Relaxed structures: TaMoN2

One point defect at a time was put into TaMoN2: Mo vacancy (site 1 of 2); Mo-on-Ta antisite (site 1 of 2); H interstitial. The perfect cell has 32 atoms. Its lattice was held, and the atoms relaxed.

A neutral Mo vacancy (site 1 of 2) in TaMoN2 (P3m1), 32-atom cell, relaxed in PBEsol:
{"group": "P3m1", "cell": {"a": 5.725, "c": 11.486}, "sites": [["Mo", "1c", "2/3", "1/3", 0.9954], ["Mo", "3d", 0.1716, 0.3432, 0.995], ["Mo", "3d", 0.177, 0.3541, 0.4955], ["N", "1a", 0, 0, 0.377], ["N", "1a", 0, 0, 0.8743], ["N", "1b", "1/3", "2/3", 0.1221], ["N", "1b", "1/3", "2/3", 0.6231], ["N", "3d", 0.0062, 0.5031, 0.3716], ["N", "3d", 0.325, 0.1625, 0.6173], ["N", "3d", 0.3339, 0.167, 0.1194], ["N", "3d", 0.5008, 0.0016, 0.8693], ["Ta", "1c", "2/3", "1/3", 0.2552], ["Ta", "1c", "2/3", "1/3", 0.7344], ["Ta", "3d", 0.1633, 0.3267, 0.7437], ["Ta", "3d", 0.1652, 0.3304, 0.2473]]}

A neutral Mo-on-Ta antisite (site 1 of 2) in TaMoN2 (P3m1), 32-atom cell, relaxed in PBEsol:
32
Lattice="5.7247 0 0 -2.8624 4.9578 0 0 0 11.4858" pbc="T T T"
N 2.868 1.649 1.351
N -0.006 1.651 1.377
N -1.432 4.132 1.387
N 1.43 4.138 1.377
Ta 2.861 0.011 2.82
Ta 5.721 0.002 2.817
Mo 1.441 2.473 2.821
Ta 4.283 2.475 2.82
N -0.005 3.308 4.246
N 1.43 0.819 4.271
N 4.293 0.827 4.272
N 2.868 3.31 4.271
Mo 5.723 0.001 5.677
Mo -1.406 2.494 5.682
Mo 1.407 2.493 5.675
Mo 0 4.929 5.682
N 0.004 1.655 7.118
N 2.861 1.653 7.096
N -1.43 4.131 7.119
N 1.431 4.127 7.118
Ta 2.865 0.008 8.563
Ta 5.724 0.001 8.56
Ta 1.438 2.475 8.563
Ta 4.288 2.473 8.563
N 1.431 0.829 10.013
N 4.295 0.826 10.023
N 0.005 3.302 9.993
N 2.86 3.304 10.013
Mo -1.408 2.51 11.444
Mo -2.848 4.95 11.439
Mo -0.015 4.922 11.444
Mo 1.408 2.492 11.454

A neutral H interstitial in TaMoN2 (P3m1), 32-atom cell, relaxed in PBEsol:
{"group": "P3m1", "cell": {"a": 5.725, "c": 11.486}, "sites": [["H", "1a", 0, 0, 0.4462], ["Mo", "1b", "1/3", "2/3", 0.4933], ["Mo", "1b", "1/3", "2/3", 0.9941], ["Mo", "3d", 0.3371, 0.1686, 0.9956], ["Mo", "3d", 0.3435, 0.1718, 0.4964], ["N", "1a", 0, 0, 0.1179], ["N", "1a", 0, 0, 0.6252], ["N", "1c", "2/3", "1/3", 0.3707], ["N", "1c", "2/3", "1/3", 0.8717], ["N", "3d", 0.1667, 0.3333, 0.8718], ["N", "3d", 0.1712, 0.3424, 0.3677], ["N", "3d", 0.5001, 0.0003, 0.6195], ["N", "3d", 0.5004, 0.0007, 0.1187], ["Ta", "1b", "1/3", "2/3", 0.2425], ["Ta", "1b", "1/3", "2/3", 0.7447], ["Ta", "3d", 0.3316, 0.1658, 0.2451], ["Ta", "3d", 0.3338, 0.1669, 0.7466]]}
